Relaxed structures: MnCo2Ge

Hydrostatic pressure was applied to MnCo2Ge. The atoms and the lattice relaxed at each pressure.

MnCo2Ge (Fm-3m), spin-polarized, relaxed in AM05 (VASP):
{"group": "Fm-3m", "cell": {"a": 5.649}, "sites": [["Co", "8c", 0.25, 0.25, 0.25], ["Ge", "4b", 0, 0, 0.5], ["Mn", "4a", 0, 0, 0]]}

MnCo2Ge (Fm-3m), at 2.5 GPa, spin-polarized, relaxed in r2SCAN (our DFT code):
{"group": "Fm-3m", "cell": {"a": 5.663}, "sites": [["Co", "8c", 0.25, 0.25, 0.25], ["Ge", "4b", 0, 0, 0.5], ["Mn", "4a", 0, 0, 0]]}

MnCo2Ge (Fm-3m), at 2.5 GPa, spin-polarized, relaxed in PBEsol (our DFT code):
{"group": "Fm-3m", "cell": {"a": 5.633}, "sites": [["Co", "8c", 0.25, 0.25, 0.25], ["Ge", "4b", 0, 0, 0.5], ["Mn", "4a", 0, 0, 0]]}

MnCo2Ge (Fm-3m), at 2.5 GPa, spin-polarized, relaxed in HSE06 (our DFT code):
{"group": "Fm-3m", "cell": {"a": 5.694}, "sites": [["Co", "8c", 0.25, 0.25, 0.25], ["Ge", "4b", 0, 0, 0.5], ["Mn", "4a", 0, 0, 0]]}

MnCo2Ge (Fm-3m), at 2.5 GPa, spin-polarized, relaxed in HISS (our DFT code) (doubtful):
{"group": "Fm-3m", "cell": {"a": 5.977}, "sites": [["Co", "8c", 0.25, 0.25, 0.25], ["Ge", "4b", 0, 0, 0.5], ["Mn", "4a", 0, 0, 0]]}

MnCo2Ge (Fm-3m), at 5 GPa, spin-polarized, relaxed in r2SCAN (our DFT code):
{"group": "Fm-3m", "cell": {"a": 5.643}, "sites": [["Co", "8c", 0.25, 0.25, 0.25], ["Ge", "4b", 0, 0, 0.5], ["Mn", "4a", 0, 0, 0]]}

MnCo2Ge (Fm-3m), at 5 GPa, spin-polarized, relaxed in PBEsol (our DFT code):
{"group": "Fm-3m", "cell": {"a": 5.614}, "sites": [["Co", "8c", 0.25, 0.25, 0.25], ["Ge", "4b", 0, 0, 0.5], ["Mn", "4a", 0, 0, 0]]}

MnCo2Ge (Fm-3m), at 5 GPa, spin-polarized, relaxed in HSE06 (our DFT code):
{"group": "Fm-3m", "cell": {"a": 5.668}, "sites": [["Co", "8c", 0.25, 0.25, 0.25], ["Ge", "4b", 0, 0, 0.5], ["Mn", "4a", 0, 0, 0]]}

MnCo2Ge (Fm-3m), at 5 GPa, spin-polarized, relaxed in HISS (our DFT code) (doubtful):
{"group": "Fm-3m", "cell": {"a": 5.905}, "sites": [["Co", "8c", 0.25, 0.25, 0.25], ["Ge", "4b", 0, 0, 0.5], ["Mn", "4a", 0, 0, 0]]}

MnCo2Ge (Fm-3m), at 7.5 GPa, spin-polarized, relaxed in r2SCAN (our DFT code):
{"group": "Fm-3m", "cell": {"a": 5.624}, "sites": [["Co", "8c", 0.25, 0.25, 0.25], ["Ge", "4b", 0, 0, 0.5], ["Mn", "4a", 0, 0, 0]]}

MnCo2Ge (Fm-3m), at 7.5 GPa, spin-polarized, relaxed in PBEsol (our DFT code):
{"group": "Fm-3m", "cell": {"a": 5.595}, "sites": [["Co", "8c", 0.25, 0.25, 0.25], ["Ge", "4b", 0, 0, 0.5], ["Mn", "4a", 0, 0, 0]]}

MnCo2Ge (Fm-3m), at 7.5 GPa, spin-polarized, relaxed in HSE06 (our DFT code):
{"group": "Fm-3m", "cell": {"a": 5.645}, "sites": [["Co", "8c", 0.25, 0.25, 0.25], ["Ge", "4b", 0, 0, 0.5], ["Mn", "4a", 0, 0, 0]]}

MnCo2Ge (Fm-3m), at 7.5 GPa, spin-polarized, relaxed in HISS (our DFT code) (doubtful: the run may have ended in a false, metastable or unconverged electronic or spin state):
{"group": "Fm-3m", "cell": {"a": 5.678}, "sites": [["Co", "8c", 0.25, 0.25, 0.25], ["Ge", "4b", 0, 0, 0.5], ["Mn", "4a", 0, 0, 0]]}

MnCo2Ge (Fm-3m), at 10 GPa, spin-polarized, relaxed in r2SCAN (our DFT code):
{"group": "Fm-3m", "cell": {"a": 5.605}, "sites": [["Co", "8c", 0.25, 0.25, 0.25], ["Ge", "4b", 0, 0, 0.5], ["Mn", "4a", 0, 0, 0]]}

MnCo2Ge (Fm-3m), at 10 GPa, spin-polarized, relaxed in PBEsol (our DFT code):
{"group": "Fm-3m", "cell": {"a": 5.578}, "sites": [["Co", "8c", 0.25, 0.25, 0.25], ["Ge", "4b", 0, 0, 0.5], ["Mn", "4a", 0, 0, 0]]}

MnCo2Ge (Fm-3m), at 10 GPa, spin-polarized, relaxed in AM05 (VASP):
{"group": "Fm-3m", "cell": {"a": 5.574}, "sites": [["Co", "8c", 0.25, 0.25, 0.25], ["Ge", "4b", 0, 0, 0.5], ["Mn", "4a", 0, 0, 0]]}

MnCo2Ge (Fm-3m), at 10 GPa, spin-polarized, relaxed in HSE06 (our DFT code):
{"group": "Fm-3m", "cell": {"a": 5.624}, "sites": [["Co", "8c", 0.25, 0.25, 0.25], ["Ge", "4b", 0, 0, 0.5], ["Mn", "4a", 0, 0, 0]]}

MnCo2Ge (Fm-3m), at 10 GPa, spin-polarized, relaxed in HISS (our DFT code):
{"group": "Fm-3m", "cell": {"a": 5.648}, "sites": [["Co", "8c", 0.25, 0.25, 0.25], ["Ge", "4b", 0, 0, 0.5], ["Mn", "4a", 0, 0, 0]]}
